Relaxed structures from a DFT study of C on Hf's site in HfO2 (P21/c); C relaxed off the site, like an interstitial beside a vacancy

They can include metastable forms, forms that only their symmetry keeps from distorting, and reference structures, such as a clean host or a free molecule. Many lattices were held, and may come from another functional.

A supercell with the defect (1 C, 23 Hf and 48 O atoms, charge -4), relaxed in r2SCAN:
72
Lattice="5.95 -5.1583 -5.2013 5.95 5.1583 -5.2013 9.3195 0 5.1823" pbc="T T T"
O 10.963 1.449 -7.763
O 11.578 -1.394 -7.613
O 13.734 0.991 -7.15
O 8.341 0.792 -6.954
Hf 15.264 -0.29 -6.83
Hf 10.161 -0.208 -6.709
Hf 7.24 2.404 -6.275
Hf 7.239 -2.836 -6.235
O 9.008 3.398 -6.065
O 8.958 -1.758 -5.975
O 14.029 -1.664 -5.989
O 10.803 1.198 -5.279
O 15.904 1.255 -5.348
O 6.13 3.818 -5.219
O 6.229 -1.251 -5.073
O 11.321 -1.261 -5.051
O 16.361 -1.265 -5.086
O 13.154 1.638 -4.518
O 7.962 1.792 -4.404
O 7.896 -3.487 -4.315
Hf 9.738 2.789 -4.153
Hf 4.699 -2.437 -4.081
Hf 14.81 -2.366 -4.134
Hf 4.691 2.889 -4.095
Hf 9.63 -2.395 -4.047
Hf 11.923 0.227 -3.724
Hf 17.004 0.23 -3.686
Hf 6.837 0.25 -3.702
O 8.659 -0.626 -3.524
O 13.628 -0.898 -3.395
O 18.676 -0.858 -3.414
O 8.734 4.23 -3.393
C 7.848 -3.064 -2.919
O 10.475 -3.873 -2.733
O 5.259 1.336 -2.724
O 15.414 1.336 -2.74
O 10.401 1.358 -2.709
O 15.915 -1.363 -2.487
O 10.854 -1.323 -2.46
O 5.735 -1.197 -2.505
O 11.007 3.818 -2.473
O 12.716 -4.265 -1.819
O 2.467 0.843 -1.772
O 7.584 0.933 -1.824
O 12.714 0.911 -1.842
Hf 9.28 -0.189 -1.561
Hf 4.194 -0.215 -1.516
Hf 14.384 -0.235 -1.514
Hf 6.421 -2.771 -1.26
Hf 11.514 -2.808 -1.099
Hf 6.35 2.395 -1.09
Hf 11.539 2.369 -1.074
O 13.17 -1.651 -0.793
O 13.141 3.535 -0.761
O 8.067 -1.559 -0.739
O 14.879 -3.772 -0.268
O 4.837 1.246 -0.116
O 15 1.219 -0.124
O 9.944 1.255 -0.147
O 5.346 -1.253 0.08
O 10.427 -1.246 0.089
O 12.222 -3.437 0.805
O 7.185 1.673 0.78
O 12.27 1.714 0.798
Hf 8.852 -2.359 1.028
Hf 6.01 0.191 1.504
Hf 11.101 0.202 1.485
O 7.698 -0.92 1.845
O 12.78 -0.875 1.769
O 9.531 1.306 2.426
O 10.036 -1.325 2.647
Hf 8.484 -0.209 3.713

A supercell with the defect (1 C, 47 Hf and 96 O atoms, charge -4), relaxed in r2SCAN:
144
Lattice="-4.2297 10.3166 -5.1886 -4.2297 -10.3166 -5.1886 -6.8102 0 10.3962" pbc="T T T"
O -8.787 -1.446 -7.609
O -6.632 1.001 -7.121
O -6.816 -4.266 -7.006
Hf -10.154 -0.181 -6.735
Hf -7.983 2.412 -6.428
Hf -8.023 -2.787 -6.295
O -6.336 -1.665 -5.969
O -6.34 3.599 -5.903
O -4.647 -8.933 -5.441
O -4.483 -3.902 -5.303
O -4.454 1.247 -5.306
O -4.485 6.359 -5.306
O -9.596 1.235 -5.228
O -9.063 -1.249 -5.048
O -7.221 1.648 -4.486
O -7.259 -3.448 -4.382
O -7.258 6.869 -4.38
Hf -5.494 -7.584 -4.079
Hf -10.637 -2.345 -4.114
Hf -5.559 -2.341 -4.112
Hf -5.567 2.785 -4.14
Hf -5.503 8.018 -4.106
Hf -8.418 -4.943 -3.674
Hf -3.337 -4.914 -3.681
Hf -8.439 0.245 -3.688
Hf -3.351 0.22 -3.681
Hf -8.426 5.377 -3.674
Hf -3.349 5.362 -3.696
O -6.75 -6.038 -3.384
O -6.742 -0.875 -3.374
O -11.789 -0.839 -3.393
O -6.759 4.242 -3.35
O -10.004 -3.827 -2.712
O -4.932 -3.773 -2.698
O -10.006 1.334 -2.665
O -4.933 1.323 -2.714
O -4.911 6.421 -2.737
O -5.151 -8.847 -2.55
O -4.454 -6.331 -2.493
O -9.505 -1.327 -2.468
O -4.426 -1.3 -2.488
O -9.506 3.82 -2.471
O -4.42 3.813 -2.486
O -7.707 -4.281 -1.786
O -2.602 -4.244 -1.804
O -7.691 0.894 -1.798
O -2.632 0.876 -1.805
O -7.688 6.018 -1.779
O -12.796 0.832 -1.735
Hf -5.994 -5.363 -1.513
Hf -11.073 -0.22 -1.481
Hf -5.991 -0.205 -1.514
Hf -5.973 4.933 -1.519
Hf -8.876 -2.792 -1.075
Hf -3.777 -2.775 -1.069
Hf -3.761 2.366 -1.076
Hf -8.848 7.52 -1.063
Hf -8.891 2.373 -1.041
O -7.168 -6.861 -0.784
O -12.196 -1.774 -0.839
O -7.16 -1.716 -0.795
O -2.159 -1.634 -0.786
O -12.24 3.383 -0.776
O -7.158 3.443 -0.787
O -2.11 3.506 -0.788
O -7.158 8.606 -0.787
O -10.383 -3.955 -0.119
O -5.351 -3.892 -0.101
O -10.428 1.23 -0.077
O -5.351 1.262 -0.115
O -10.435 6.412 -0.09
O -5.341 6.418 -0.123
O -9.93 -6.425 0.146
O -4.864 -6.389 0.109
O -9.914 -1.266 0.116
O -4.872 -1.236 0.116
O -9.901 3.921 0.124
O -4.863 3.923 0.115
O -8.126 -8.577 0.838
O -8.125 -3.444 0.838
O -8.108 1.708 0.816
O -3.067 1.741 0.817
O -8.127 6.873 0.827
O -13.344 1.691 0.912
Hf -6.384 -7.532 1.08
Hf -11.498 -2.383 1.086
Hf -6.401 -2.376 1.094
Hf -6.409 2.8 1.084
Hf -11.597 2.752 1.183
Hf -9.285 -4.964 1.544
Hf -9.272 0.194 1.527
Hf -4.199 0.224 1.522
Hf -9.315 5.37 1.537
O -12.554 4.54 1.674
O -7.573 -6.025 1.821
O -12.512 -0.961 1.834
O -7.533 -0.852 1.787
O -2.52 -0.843 1.779
O -7.582 4.295 1.789
C -13.373 2.104 2.314
O -10.844 -3.848 2.5
O -5.766 -3.846 2.499
O -10.744 1.282 2.507
O -5.78 1.334 2.484
O -10.837 6.54 2.509
O -10.373 -6.511 2.746
O -10.21 -1.354 2.735
O -5.262 -1.351 2.708
O -5.281 3.827 2.719
O -10.336 9.017 2.674
O -10.366 3.828 2.751
O -3.527 0.822 3.438
O -8.496 0.86 3.426
O -8.562 5.987 3.416
O -8.557 -4.331 3.454
Hf -11.917 -0.287 3.59
Hf -11.936 -5.384 3.705
Hf -6.849 -5.421 3.731
Hf -6.809 -0.216 3.68
Hf -6.854 4.94 3.68
Hf -11.939 4.955 3.671
Hf -9.701 -2.794 4.132
Hf -9.722 2.342 4.123
Hf -4.626 2.358 4.122
Hf -9.75 7.563 4.138
Hf -9.768 -8.008 4.182
O -7.963 -1.734 4.379
O -7.991 3.425 4.397
O -6.184 1.246 5.086
O -10.878 8.953 5.174
O -10.775 -6.393 5.329
O -10.797 -1.262 5.306
O -5.682 -1.242 5.302
O -10.774 3.871 5.325
O -9.019 -3.338 6.036
O -8.964 1.706 6.012
O -8.974 6.832 5.979
Hf -7.263 -2.338 6.289
Hf -7.259 2.786 6.294
Hf -5.053 0.217 6.717
O -8.43 -0.839 6.994
O -8.435 4.277 7.001
O -6.602 1.318 7.659
Hf -7.679 -0.202 8.924

A supercell with the defect (1 C, 23 Hf and 48 O atoms, charge -4), relaxed in HSE06:
72
Lattice="5.9533 -5.1465 -5.1997 5.9533 5.1465 -5.1997 9.3196 0 5.1751" pbc="T T T"
O 10.971 1.444 -7.762
O 11.564 -1.397 -7.608
O 13.748 0.999 -7.165
O 8.345 0.799 -6.963
Hf 15.268 -0.293 -6.83
Hf 10.157 -0.208 -6.709
Hf 7.237 2.398 -6.272
Hf 7.238 -2.828 -6.229
O 8.999 3.4 -6.053
O 8.95 -1.746 -5.964
O 14.024 -1.652 -5.979
O 10.81 1.195 -5.28
O 15.912 1.252 -5.348
O 6.116 3.803 -5.225
O 11.316 -1.259 -5.051
O 16.354 -1.266 -5.087
O 6.219 -1.249 -5.072
O 13.161 1.625 -4.532
O 7.964 1.778 -4.416
O 7.891 -3.467 -4.307
Hf 9.736 2.777 -4.159
Hf 4.694 -2.434 -4.082
Hf 14.807 -2.362 -4.138
Hf 9.624 -2.386 -4.045
Hf 6.835 0.249 -3.699
Hf 11.924 0.227 -3.726
Hf 17.006 0.228 -3.687
O 8.657 -0.622 -3.518
O 13.622 -0.905 -3.388
O 18.669 -0.867 -3.408
O 8.728 4.199 -3.378
C 7.853 -3.06 -2.918
O 10.475 -3.867 -2.734
O 5.263 1.329 -2.725
O 15.42 1.331 -2.745
O 10.408 1.354 -2.711
O 15.907 -1.359 -2.488
O 10.847 -1.319 -2.459
O 5.728 -1.196 -2.508
O 11.002 3.812 -2.471
O 12.72 0.919 -1.857
O 12.719 -4.246 -1.836
O 2.468 0.849 -1.778
O 7.585 0.938 -1.833
Hf 9.276 -0.189 -1.565
Hf 4.19 -0.216 -1.518
Hf 14.38 -0.236 -1.52
Hf 6.427 -2.765 -1.267
Hf 11.512 -2.802 -1.1
Hf 6.347 2.389 -1.089
Hf 11.539 2.362 -1.076
O 13.161 -1.639 -0.786
O 13.128 3.538 -0.755
O 8.062 -1.55 -0.735
O 14.88 -3.761 -0.28
O 9.949 1.252 -0.152
O 4.838 1.243 -0.118
O 15.005 1.215 -0.131
O 5.334 -1.251 0.077
O 10.418 -1.246 0.087
O 12.226 -3.44 0.79
O 7.186 1.661 0.767
O 12.273 1.698 0.783
Hf 8.847 -2.355 1.022
Hf 14.003 2.881 1.08
Hf 6.004 0.19 1.502
Hf 11.098 0.2 1.483
O 7.686 -0.928 1.848
O 12.77 -0.884 1.775
O 9.535 1.301 2.418
O 10.023 -1.321 2.64
Hf 8.474 -0.21 3.702

A supercell with the defect (1 C, 23 Hf and 48 O atoms, charge -4), relaxed in PBEsol:
72
Lattice="5.9388 -5.1564 -5.1834 5.9388 5.1564 -5.1834 9.2859 0 5.1461" pbc="T T T"
O 10.931 1.441 -7.736
O 11.559 -1.394 -7.6
O 13.709 1.008 -7.139
O 8.316 0.776 -6.916
Hf 15.231 -0.293 -6.815
Hf 10.142 -0.214 -6.69
Hf 7.216 2.394 -6.253
Hf 7.216 -2.842 -6.217
O 8.987 3.382 -6.057
O 8.94 -1.77 -5.971
O 13.993 -1.674 -5.992
O 10.769 1.203 -5.261
O 15.851 1.248 -5.33
O 6.119 3.817 -5.202
O 6.222 -1.25 -5.065
O 11.29 -1.257 -5.05
O 16.321 -1.264 -5.092
O 13.112 1.647 -4.503
O 7.934 1.805 -4.376
O 7.874 -3.484 -4.299
Hf 4.693 -2.43 -4.065
Hf 14.773 -2.36 -4.135
Hf 9.714 2.796 -4.141
Hf 4.679 2.886 -4.083
Hf 9.61 -2.383 -4.047
Hf 11.882 0.232 -3.716
Hf 16.95 0.234 -3.686
Hf 6.813 0.252 -3.69
O 8.636 -0.621 -3.531
O 13.595 -0.883 -3.409
O 18.626 -0.849 -3.431
O 8.708 4.254 -3.407
C 7.814 -3.065 -2.919
O 10.429 -3.868 -2.723
O 5.235 1.334 -2.707
O 15.363 1.337 -2.734
O 10.361 1.358 -2.7
O 15.873 -1.365 -2.504
O 10.831 -1.325 -2.473
O 5.716 -1.2 -2.506
O 10.972 3.81 -2.486
O 12.663 -4.281 -1.81
O 2.45 0.827 -1.759
O 7.555 0.917 -1.813
O 12.669 0.895 -1.836
Hf 9.254 -0.203 -1.566
Hf 4.18 -0.221 -1.512
Hf 14.346 -0.244 -1.524
Hf 6.388 -2.773 -1.252
Hf 11.469 -2.812 -1.104
Hf 6.323 2.384 -1.093
Hf 11.494 2.359 -1.081
O 13.134 -1.667 -0.815
O 13.102 3.518 -0.786
O 8.035 -1.567 -0.749
O 14.829 -3.776 -0.273
O 4.812 1.245 -0.111
O 9.902 1.248 -0.149
O 14.944 1.216 -0.131
O 5.33 -1.249 0.066
O 10.394 -1.246 0.066
O 12.174 -3.421 0.802
O 7.15 1.689 0.782
O 12.221 1.724 0.792
Hf 8.824 -2.352 1.015
Hf 5.976 0.199 1.49
Hf 11.054 0.206 1.464
O 12.739 -0.864 1.734
O 7.669 -0.905 1.817
O 9.489 1.308 2.412
O 10 -1.328 2.615
Hf 8.453 -0.213 3.685
